Relaxed structures: W3VS7Te

In W3VS7Te, one W atom in 6 (next to 6 S) was replaced by Sb or Ta. All runs used one cell of 24 atoms, in which the atoms and the lattice relaxed.

W3VS7Te (P1), relaxed in r2SCAN+D3(BJ) (our DFT code):
24
Lattice="-1.1518 -3.216 5.4351 1.1513 -3.216 -5.4352 12.8018 1.6089 -0.1113" pbc="T T T"
W 10.362 -1.607 -4.394
S 2.426 -3.216 -3.226
S 8.46 -1.607 -2.926
S 5.352 -3.216 -2.612
S 11.494 -1.607 -2.292
W 9.8 -3.215 -1.733
W 9.801 0.001 -1.733
V 3.509 -3.216 -1.112
S 1.871 -4.824 -0.58
S 1.871 -1.608 -0.579
S 7.947 -3.215 -0.206
S 7.948 0.001 -0.206
S 4.778 -4.824 0.041
S 4.779 -1.608 0.041
Te 11.323 -3.215 0.507
Te 11.323 0.001 0.507
W 9.21 -1.607 1.041
W 2.939 -4.824 1.558
W 2.94 -1.608 1.558
S 1.275 -3.216 2.209
S 7.309 -1.607 2.51
S 4.2 -3.216 2.823
S 10.342 -1.607 3.143
V 2.358 -3.216 4.323

W3VS7Te (started in P1), relaxed in rVV10 (our DFT code) (doubtful: it relaxed to a cell whose proportions differ from the given one's by over 8%):
{"group": "Cm", "cell": {"a": 25.838, "b": 3.265, "c": 5.637, "beta": 102.43}, "sites": [["S", "2a", 0.0679, 0, 0.4101], ["S", "2a", 0.0682, 0.5, 0.8971], ["S", "2a", 0.1877, 0.5, 0.0159], ["S", "2a", 0.1882, 0, 0.5275], ["S", "2a", 0.3063, 0.5, 0.4738], ["S", "2a", 0.3088, 0, 0.9741], ["S", "2a", 0.4309, 0.5, 0.595], ["Te", "2a", 0.448, 0, 0.1112], ["V", "2a", 0.1282, 0, 0.8011], ["W", "2a", 0.128, 0.5, 0.2928], ["W", "2a", 0.3689, 0.5, 0.2058], ["W", "2a", 0.369, 0, 0.6957]]}

W3VS7Te (P1), relaxed in BEEF-vdW (VASP):
24
Lattice="-1.1568 -3.2431 5.4785 1.1574 -3.2431 -5.4783 13.5278 1.6205 0.0286" pbc="T T T"
W 10.937 -1.624 -4.324
S 2.57 -3.242 -3.222
S 9.018 -1.624 -2.842
S 5.527 -3.242 -2.601
S 12.076 -1.624 -2.206
W 10.372 -3.245 -1.64
W 10.372 -0.002 -1.64
V 3.666 -3.242 -1.087
S 2.015 -4.864 -0.543
S 2.015 -1.621 -0.543
S 8.502 -3.246 -0.102
S 8.502 -0.002 -0.102
S 4.946 -4.863 0.078
S 4.946 -1.62 0.078
Te 11.919 -3.245 0.619
Te 11.919 -0.002 0.619
W 9.78 -1.624 1.155
W 3.094 -4.864 1.607
W 3.094 -1.62 1.607
S 1.413 -3.242 2.256
S 7.86 -1.624 2.636
S 4.37 -3.242 2.877
S 10.919 -1.624 3.273
V 2.509 -3.242 4.391

W3VS7Te (P1), relaxed in HSE06+D3(BJ) (our DFT code):
24
Lattice="-1.1278 -3.1605 5.3366 1.1296 -3.1604 -5.3361 12.3156 1.5766 -0.1584" pbc="T T T"
W 9.994 -1.583 -4.351
S 2.284 -3.162 -3.175
S 8.101 -1.583 -2.91
S 5.2 -3.161 -2.567
S 11.144 -1.582 -2.276
W 9.445 -3.163 -1.73
W 9.444 -0.002 -1.73
V 3.37 -3.162 -1.103
S 1.741 -4.742 -0.603
S 1.74 -1.582 -0.603
S 7.589 -3.163 -0.242
S 7.588 -0.003 -0.242
S 4.645 -4.742 0.018
S 4.644 -1.581 0.018
Te 10.968 -3.162 0.472
Te 10.967 -0.002 0.472
W 8.865 -1.583 0.986
W 2.814 -4.742 1.508
W 2.813 -1.582 1.508
S 1.155 -3.162 2.162
S 6.973 -1.583 2.427
S 4.071 -3.161 2.77
S 10.015 -1.582 3.061
V 2.241 -3.162 4.233

Sb substituting for W (next to 6 S) in W3VS7Te (P1), 1 in 6, relaxed in r2SCAN+D3(BJ) (our DFT code):
24
Lattice="-1.1678 -3.2932 5.5372 1.1681 -3.2935 -5.5374 12.7914 1.6463 -0.1541" pbc="T T T"
W 10.367 -1.648 -4.504
S 2.368 -3.399 -3.235
S 8.478 -1.648 -3.002
S 5.39 -3.403 -2.605
S 11.475 -1.647 -2.38
W 9.803 -3.295 -1.809
W 9.801 -0.001 -1.81
V 3.522 -3.368 -1.202
S 1.846 -4.94 -0.711
S 1.909 -1.647 -0.559
S 7.973 -3.292 -0.231
S 7.972 -0.003 -0.232
S 4.847 -4.94 -0.076
S 4.724 -1.646 0.039
Te 11.286 -3.295 0.469
Te 11.286 0 0.465
W 9.203 -1.647 1.035
Sb 2.942 -4.939 1.57
W 2.91 -1.646 1.665
S 1.2 -3.187 2.302
S 7.313 -1.647 2.533
S 4.222 -3.183 2.932
S 10.309 -1.648 3.158
V 2.354 -3.218 4.335

Sb substituting for W (next to 6 S) in W3VS7Te (P1), 1 in 6, relaxed in rVV10 (our DFT code) (doubtful: it relaxed to a cell whose proportions differ from the given one's by over 8%):
24
Lattice="-1.1835 -3.3494 5.6307 1.1837 -3.3494 -5.6307 12.8693 1.6744 -0.1765" pbc="T T T"
W 10.433 -1.675 -4.598
S 2.368 -3.468 -3.28
S 8.517 -1.676 -3.069
S 5.442 -3.476 -2.64
S 11.558 -1.674 -2.442
W 9.863 -3.349 -1.86
W 9.86 0 -1.862
V 3.542 -3.426 -1.22
S 1.844 -5.026 -0.737
S 1.904 -1.675 -0.569
S 8.012 -3.346 -0.252
S 8.009 -0.003 -0.252
S 4.899 -5.025 -0.096
S 4.764 -1.675 0.038
Te 11.378 -3.35 0.457
Te 11.375 0.001 0.452
W 9.256 -1.674 1.034
Sb 2.969 -5.025 1.592
W 2.923 -1.674 1.688
S 1.186 -3.231 2.35
S 7.339 -1.673 2.559
S 4.258 -3.223 2.989
S 10.377 -1.676 3.191
V 2.359 -3.274 4.41

Sb substituting for W (next to 6 S) in W3VS7Te (P1), 1 in 6, relaxed in BEEF-vdW (VASP):
24
Lattice="-1.1742 -3.3266 5.5875 1.1748 -3.3267 -5.5874 13.5571 1.6623 -0.0091" pbc="T T T"
W 10.975 -1.665 -4.426
S 2.52 -3.442 -3.238
S 9.069 -1.665 -2.909
S 5.573 -3.447 -2.599
S 12.088 -1.664 -2.286
W 10.406 -3.329 -1.708
W 10.405 -0.001 -1.708
V 3.684 -3.402 -1.185
S 1.999 -4.988 -0.691
S 2.059 -1.663 -0.53
S 5.026 -4.989 -0.056
S 8.562 -3.327 -0.114
S 8.561 -0.003 -0.115
S 4.899 -1.662 0.069
Te 11.91 -3.328 0.591
Te 11.91 -0.001 0.589
W 9.802 -1.664 1.161
Sb 3.107 -4.99 1.616
W 3.071 -1.664 1.708
S 1.345 -3.211 2.35
S 7.897 -1.665 2.677
S 4.398 -3.206 2.99
S 10.915 -1.665 3.302
V 2.509 -3.25 4.403

Sb substituting for W (next to 6 S) in W3VS7Te (P1), 1 in 6, relaxed in HSE06+D3(BJ) (our DFT code):
24
Lattice="-1.1483 -3.2355 5.4442 1.1485 -3.2357 -5.4442 12.3231 1.6174 -0.2051" pbc="T T T"
W 10.014 -1.618 -4.469
S 2.228 -3.339 -3.188
S 8.133 -1.619 -2.994
S 5.244 -3.341 -2.563
S 11.139 -1.616 -2.371
W 9.46 -3.235 -1.812
W 9.457 0 -1.812
V 3.389 -3.318 -1.2
S 1.72 -4.856 -0.728
S 1.793 -1.619 -0.585
S 7.625 -3.233 -0.273
S 7.623 -0.003 -0.272
S 4.711 -4.855 -0.088
S 4.588 -1.619 0.011
Te 10.943 -3.236 0.429
Te 10.942 0 0.425
W 8.87 -1.618 0.977
Sb 2.815 -4.854 1.525
W 2.785 -1.616 1.622
S 1.081 -3.132 2.255
S 6.988 -1.617 2.449
S 4.096 -3.129 2.879
S 9.992 -1.619 3.076
V 2.241 -3.155 4.245

Ta substituting for W (next to 6 S) in W3VS7Te (P1), 1 in 6, relaxed in r2SCAN+D3(BJ) (our DFT code):
24
Lattice="-1.1596 -3.2372 5.4607 1.1599 -3.2372 -5.4606 12.7948 1.6181 -0.1323" pbc="T T T"
W 10.363 -1.619 -4.419
S 2.424 -3.26 -3.24
S 8.466 -1.619 -2.942
S 5.352 -3.261 -2.622
S 11.486 -1.619 -2.31
W 9.798 -3.238 -1.749
W 9.798 0 -1.75
V 3.504 -3.274 -1.115
S 1.829 -4.856 -0.62
S 1.879 -1.619 -0.604
S 7.953 -3.237 -0.211
S 7.953 -0.001 -0.212
S 4.824 -4.856 0.018
S 4.771 -1.619 0.014
Te 11.309 -3.237 0.504
Te 11.311 0 0.501
W 9.204 -1.618 1.041
Ta 2.945 -4.856 1.516
W 2.938 -1.619 1.54
S 1.264 -3.215 2.221
S 7.305 -1.619 2.518
S 4.192 -3.214 2.839
S 10.327 -1.619 3.15
V 2.344 -3.201 4.345

Ta substituting for W (next to 6 S) in W3VS7Te (P1), 1 in 6, relaxed in rVV10 (our DFT code) (doubtful: it relaxed to a cell whose proportions differ from the given one's by over 8%):
24
Lattice="-1.1725 -3.2862 5.5416 1.1729 -3.2858 -5.5413 12.904 1.6421 -0.1415" pbc="T T T"
W 10.451 -1.644 -4.5
S 2.436 -3.307 -3.281
S 8.526 -1.644 -2.999
S 5.413 -3.309 -2.656
S 11.593 -1.644 -2.36
W 9.88 -3.287 -1.79
W 9.88 0 -1.79
V 3.537 -3.314 -1.133
S 1.848 -4.929 -0.619
S 1.884 -1.643 -0.6
S 8.009 -3.287 -0.228
S 8.008 -0.001 -0.229
S 4.864 -4.929 0.021
S 4.824 -1.643 0.026
Te 11.426 -3.287 0.497
Te 11.427 -0.001 0.496
W 9.278 -1.643 1.042
Ta 2.969 -4.929 1.558
W 2.963 -1.643 1.574
S 1.263 -3.265 2.26
S 7.352 -1.644 2.541
S 4.24 -3.264 2.886
S 10.42 -1.643 3.181
V 2.364 -3.259 4.409

Ta substituting for W (next to 6 S) in W3VS7Te (P1), 1 in 6, relaxed in BEEF-vdW (VASP):
24
Lattice="-1.1677 -3.2649 5.5044 1.1665 -3.2644 -5.5044 13.5219 1.6347 0.0038" pbc="T T T"
W 10.939 -1.629 -4.35
S 2.566 -3.289 -3.241
S 9.022 -1.628 -2.861
S 5.53 -3.29 -2.614
S 12.068 -1.629 -2.225
W 10.369 -3.261 -1.658
W 10.37 0.004 -1.658
V 3.663 -3.294 -1.103
S 1.983 -4.898 -0.588
S 2.02 -1.633 -0.567
S 8.507 -3.261 -0.108
S 8.507 0.004 -0.108
S 4.981 -4.898 0.049
S 4.941 -1.634 0.054
Te 11.904 -3.262 0.613
Te 11.905 0.003 0.612
W 9.772 -1.629 1.154
Ta 3.096 -4.898 1.575
W 3.091 -1.633 1.59
S 1.399 -3.242 2.264
S 7.855 -1.628 2.643
S 4.363 -3.242 2.89
S 10.901 -1.629 3.28
V 2.496 -3.238 4.402

Ta substituting for W (next to 6 S) in W3VS7Te (P1), 1 in 6, relaxed in HSE06+D3(BJ) (our DFT code):
24
Lattice="-1.1375 -3.182 5.3667 1.1375 -3.1814 -5.3663 12.3063 1.5909 -0.1817" pbc="T T T"
W 9.987 -1.592 -4.382
S 2.282 -3.201 -3.194
S 8.102 -1.591 -2.928
S 5.206 -3.203 -2.581
S 11.128 -1.591 -2.299
W 9.435 0 -1.751
W 9.435 -3.182 -1.75
V 3.366 -3.257 -1.113
S 1.676 -4.772 -0.642
S 1.773 -1.591 -0.625
S 7.589 -0.002 -0.251
S 7.589 -3.179 -0.249
S 4.713 -4.772 0.005
S 4.618 -1.591 -0.018
Te 10.943 -3.182 0.469
Te 10.951 0 0.463
W 8.851 -1.589 0.985
Ta 2.824 -4.773 1.455
W 2.814 -1.591 1.512
S 1.144 -3.162 2.172
S 6.963 -1.591 2.436
S 4.069 -3.16 2.786
S 9.991 -1.591 3.069
V 2.229 -3.106 4.254
